Relaxed structures from a DFT study of Cl on N's site in Si2ON2 (Cmc21)

They can include metastable forms and reference structures, such as a clean host or a free molecule. Learned potentials proposed many of the starting structures, and made any amorphous part.

A periodic cell (ClN31O16Si32, charge -1, atomic moments summing to 0.5 μB), relaxed in r2SCAN:
80
Lattice="8.8846 -5.5009 0 -8.8846 -5.5009 0 0 -5.5009 -9.712" pbc="T T T"
Si 2.874 -12.895 -9.704
Si -1.579 -10.217 -9.698
Si -7.351 -10.145 -9.7
Si 1.604 -10.121 -9.656
Si -2.864 -7.458 -9.693
Si 2.839 -7.39 -9.677
O -0.044 -15.296 -9.49
O -0.003 -9.869 -9.47
O 4.455 -12.602 -9.442
N -2.537 -14.469 -8.958
N -7.021 -11.656 -8.971
N -1.969 -11.732 -8.953
N 6.978 -11.726 -8.951
N 2.464 -14.393 -8.947
N 1.976 -11.642 -8.929
N -2.509 -8.975 -8.941
N 2.488 -8.861 -8.806
Cl -4.807 -11.906 -7.258
Si -1.614 -11.885 -7.276
Si 1.549 -11.78 -7.269
Si 6.051 -9.159 -7.273
Si -2.887 -9.084 -7.268
Si -6.059 -8.988 -7.267
Si -1.483 -6.377 -7.278
Si 1.678 -6.261 -7.219
O -0.023 -12.121 -7.072
Si 2.946 -9.044 -7.084
O 4.501 -9.584 -7.024
O -4.473 -9.162 -6.986
O 0.085 -6.693 -7.032
N 2.462 -12.996 -6.499
N -2.039 -10.385 -6.522
N 1.89 -10.292 -6.488
N -7.049 -10.171 -6.534
N 6.489 -7.692 -6.479
N -2.409 -7.607 -6.513
N -1.865 -4.871 -6.525
Si 2.78 -7.53 -5.092
Si -1.673 -10.249 -4.853
Si 5.956 -7.53 -4.852
Si -2.854 -7.444 -4.861
Si 1.493 -10.198 -4.822
Si -6.013 -7.391 -4.837
Si -1.532 -4.715 -4.841
Si 1.592 -4.653 -4.841
O -0.099 -9.984 -4.6
O 4.368 -7.344 -4.626
O -4.425 -7.072 -4.639
O 0.018 -4.361 -4.525
N -2.086 -11.737 -4.085
N 1.946 -11.677 -4.055
N -2.544 -8.97 -4.108
N 6.396 -9.01 -4.08
N -6.38 -8.902 -4.082
N 2.306 -8.901 -4.077
N -1.906 -6.231 -4.096
N 2.022 -6.173 -4.145
Si 2.812 -9.063 -2.45
Si 1.65 -6.302 -2.461
Si -2.871 -9.096 -2.43
Si -1.514 -6.359 -2.429
Si 7.235 -6.377 -2.432
Si -7.365 -6.32 -2.396
Si -2.907 -3.645 -2.424
Si 2.848 -3.534 -2.403
O 4.389 -9.446 -2.251
O -0.065 -12.139 -2.231
O -4.454 -9.302 -2.165
O 0.069 -6.602 -2.209
N -2.023 -10.382 -1.663
N 1.896 -10.299 -1.66
N -2.357 -7.642 -1.676
N 6.36 -7.637 -1.656
N 2.529 -7.549 -1.665
N -1.975 -4.875 -1.654
N -6.519 -7.586 -1.619
N 1.999 -4.809 -1.629
O -4.447 -7.136 -0.129
Si -2.87 -7.463 -0.043
Si 7.285 -4.7 -0.004
